Relaxed structures: Ta3NbC4

A uniaxial stress strained Ta3NbC4 along [001]. Positive strain is tensile. Indices refer to the conventional cell of the ordered crystal (Pmmm). On the cubic axes of the simpler crystal in which Nb and Ta aren't told apart, [001] is of the type <110>. The atoms and the rest of the lattice relaxed, so that the only stress is the imposed one.

Ta3NbC4 (Pmmm), -0.75% uniaxial strain along [001], relaxed in PBE (GPAW):
{"group": "Pmmm", "cell": {"a": 3.181, "b": 4.466, "c": 6.294}, "sites": [["C", "1b", 0.5, 0, 0], ["C", "1d", 0.5, 0, 0.5], ["C", "2r", 0, 0.5, 0.2522], ["Nb", "1f", 0.5, 0.5, 0], ["Ta", "1h", 0.5, 0.5, 0.5], ["Ta", "2q", 0, 0, 0.2483]]}

Ta3NbC4 (Pmmm), +0.75% uniaxial strain along [001], relaxed in PBE (GPAW):
{"group": "Pmmm", "cell": {"a": 3.161, "b": 4.46, "c": 6.389}, "sites": [["C", "1b", 0.5, 0, 0], ["C", "1d", 0.5, 0, 0.5], ["C", "2r", 0, 0.5, 0.2523], ["Nb", "1f", 0.5, 0.5, 0], ["Ta", "1h", 0.5, 0.5, 0.5], ["Ta", "2q", 0, 0, 0.2485]]}

Ta3NbC4 (Pmmm), +1.5% uniaxial strain along [001], relaxed in PBE (GPAW):
{"group": "Pmmm", "cell": {"a": 3.152, "b": 4.458, "c": 6.436}, "sites": [["C", "1b", 0.5, 0, 0], ["C", "1d", 0.5, 0, 0.5], ["C", "2r", 0, 0.5, 0.2524], ["Nb", "1f", 0.5, 0.5, 0], ["Ta", "1h", 0.5, 0.5, 0.5], ["Ta", "2q", 0, 0, 0.2485]]}

Ta3NbC4 (Pmmm), +1.5% uniaxial strain along [001], other dimensions held, relaxed in PBE (GPAW):
{"group": "Pmmm", "cell": {"a": 3.171, "b": 4.463, "c": 6.436}, "sites": [["C", "1b", 0.5, 0, 0], ["C", "1d", 0.5, 0, 0.5], ["C", "2r", 0, 0.5, 0.2525], ["Nb", "1f", 0.5, 0.5, 0], ["Ta", "1h", 0.5, 0.5, 0.5], ["Ta", "2q", 0, 0, 0.2483]]}
